Relaxed structures: W2MoGe2Si4

Films of W2MoGe2Si4 with (100) faces were cut to different thicknesses. Each has the bulk's composition, and bare surfaces. Indices refer to the conventional cell of the ordered crystal (Fmm2). The in-plane lattice was held at the bulk's, and all atoms relaxed.

The (100) surface of W2MoGe2Si4 (Fmm2), 4.6 Å film, relaxed in r2SCAN:
18
Lattice="7.9484 -0.0159 0 -3.9778 6.8815 0 0 0 15.2893" pbc="T T F"
Ge -0.811 3.3 6.041
Ge 0.706 5.922 6.041
Si 0.766 1.142 6.361
Si 3.362 5.632 6.361
Mo -2.023 5.751 6.457
Si 3.349 1.233 6.626
Si 4.572 3.348 6.626
W 1.922 3.47 6.798
W 6.025 1.097 7.003
W 0.062 4.545 8.286
W 7.885 0.021 8.491
Si -2.615 4.681 8.663
Si -1.391 6.797 8.663
Mo 3.94 2.302 8.832
Si 1.377 2.199 8.928
Si 2.751 4.575 8.928
Ge -1.279 2.49 9.248
Ge 1.175 6.733 9.248

The (100) surface of W2MoGe2Si4 (Fmm2), 4.6 Å film, relaxed in PBEsol:
18
Lattice="7.9262 0 0 -3.9529 6.8701 0 0 0 15.2893" pbc="T T F"
Ge -0.792 3.316 6.074
Ge 0.704 5.903 6.074
Si 0.768 1.151 6.361
Si 3.359 5.631 6.361
Mo -2.001 5.741 6.471
Si 3.339 1.234 6.618
Si 4.569 3.361 6.618
W 1.927 3.47 6.808
W 6.007 1.11 6.987
W 0.068 4.545 8.302
W 7.866 0.035 8.481
Si -2.601 4.669 8.671
Si -1.37 6.796 8.671
Mo 3.939 2.306 8.818
Si 1.372 2.196 8.928
Si 2.754 4.586 8.928
Ge -1.283 2.468 9.216
Ge 1.194 6.751 9.216

The (100) surface of W2MoGe2Si4 (Fmm2), 6.9 Å film, relaxed in r2SCAN:
27
Lattice="7.9484 -0.0159 0 -3.9778 6.8815 0 0 0 17.5786" pbc="T T F"
Ge -0.641 3.462 6.307
Ge 0.65 5.695 6.307
Si 0.658 1.092 6.513
Si 3.32 1.205 6.516
Si 4.582 3.387 6.516
Si 3.352 5.751 6.513
W 5.963 1.133 6.625
Mo -2.03 5.755 6.644
W 2.018 3.414 6.653
Ge -1.32 2.319 8.789
Si 1.352 2.303 8.789
Mo 3.951 2.296 8.789
Si 2.648 4.545 8.789
Si -2.647 4.624 8.789
W -0.003 4.583 8.789
W -3.958 6.87 8.789
Si -1.358 6.854 8.789
Ge 1.303 6.853 8.789
W 2.018 3.414 10.926
Mo -2.03 5.755 10.934
W 5.963 1.133 10.953
Si 0.658 1.092 11.066
Si 3.32 1.205 11.063
Si 4.582 3.387 11.063
Si 3.352 5.751 11.066
Ge -0.641 3.462 11.271
Ge 0.65 5.695 11.271

The (100) surface of W2MoGe2Si4 (Fmm2), 6.9 Å film, relaxed in PBEsol:
27
Lattice="7.9262 0 0 -3.9529 6.8701 0 0 0 17.5786" pbc="T T F"
Ge -0.639 3.455 6.321
Ge 0.66 5.701 6.321
Si 0.663 1.101 6.518
Si 3.309 1.199 6.523
Si 4.584 3.404 6.523
Si 3.35 5.747 6.518
W 5.949 1.143 6.632
W 2.019 3.417 6.661
Mo -2.011 5.747 6.656
Ge -1.311 2.318 8.789
Si 1.35 2.301 8.789
Mo 3.945 2.302 8.789
Si -2.632 4.611 8.789
W 0.007 4.58 8.789
Si 2.652 4.553 8.789
W -3.934 6.859 8.789
Si -1.336 6.851 8.789
Ge 1.311 6.85 8.789
W 5.949 1.143 10.947
W 2.019 3.417 10.918
Mo -2.011 5.747 10.923
Si 0.663 1.101 11.061
Si 3.309 1.199 11.055
Si 4.584 3.404 11.055
Si 3.35 5.747 11.061
Ge -0.639 3.455 11.258
Ge 0.66 5.701 11.258

The (100) surface of W2MoGe2Si4 (Fmm2), 9.2 Å film, relaxed in r2SCAN:
36
Lattice="7.9484 -0.0159 0 -3.9778 6.8815 0 0 0 19.868" pbc="T T F"
Ge -0.637 3.462 6.28
Ge 0.653 5.691 6.28
Si 0.653 1.078 6.51
Si 3.323 1.218 6.524
Si 4.572 3.377 6.524
Si 3.362 5.761 6.51
W 5.958 1.135 6.578
Mo -2.025 5.752 6.629
W 2.015 3.415 6.65
Ge -1.327 2.302 8.752
Si 1.349 2.294 8.782
Mo 3.95 2.297 8.837
Si -2.656 4.614 8.77
W -0.006 4.584 8.757
Si 2.655 4.553 8.782
W -3.953 6.867 8.823
Si -1.354 6.867 8.77
Ge 1.313 6.868 8.752
W 2.01 3.418 11.045
Mo -2.013 5.745 11.031
Si 0.67 1.12 11.086
W 5.958 1.136 11.111
Si 3.307 1.166 11.098
Ge -0.672 3.435 11.116
Si 4.61 3.418 11.098
Ge 0.658 5.735 11.116
Si 3.334 5.727 11.086
Mo 3.938 2.304 13.239
W -3.948 6.864 13.218
W -0.005 4.584 13.29
Si -2.64 4.667 13.344
Si -1.391 6.826 13.344
Si 1.377 2.329 13.358
Si 2.639 4.511 13.358
Ge 5.326 0.013 13.588
Ge 6.616 2.242 13.588

The (100) surface of W2MoGe2Si4 (Fmm2), 9.2 Å film, relaxed in PBEsol:
36
Lattice="7.9262 0 0 -3.9529 6.8701 0 0 0 19.868" pbc="T T F"
Ge -0.637 3.455 6.29
Ge 0.661 5.699 6.29
Si 0.657 1.088 6.517
Si 3.316 1.215 6.532
Si 4.574 3.39 6.532
Si 3.358 5.759 6.517
W 5.947 1.145 6.589
Mo -2.006 5.744 6.647
W 2.013 3.42 6.661
Ge -1.318 2.3 8.755
Si 1.347 2.292 8.786
Mo 3.944 2.303 8.842
Si -2.64 4.601 8.777
W 0.004 4.582 8.766
Si 2.658 4.56 8.786
W -3.927 6.855 8.829
Si -1.331 6.864 8.777
Ge 1.322 6.865 8.755
W 2.013 3.42 11.039
Mo -1.996 5.738 11.026
Si 0.671 1.125 11.082
W 5.943 1.147 11.102
Si 3.299 1.166 11.09
Ge -0.664 3.43 11.113
Si 4.608 3.429 11.09
Ge 0.669 5.735 11.113
Si 3.333 5.727 11.082
Mo 3.934 2.309 13.221
W -3.927 6.855 13.207
Si -2.624 4.65 13.336
W 0.007 4.58 13.279
Si -1.365 6.825 13.336
Si 1.372 2.324 13.351
Si 2.643 4.523 13.351
Ge 5.303 0.02 13.577
Ge 6.601 2.264 13.577
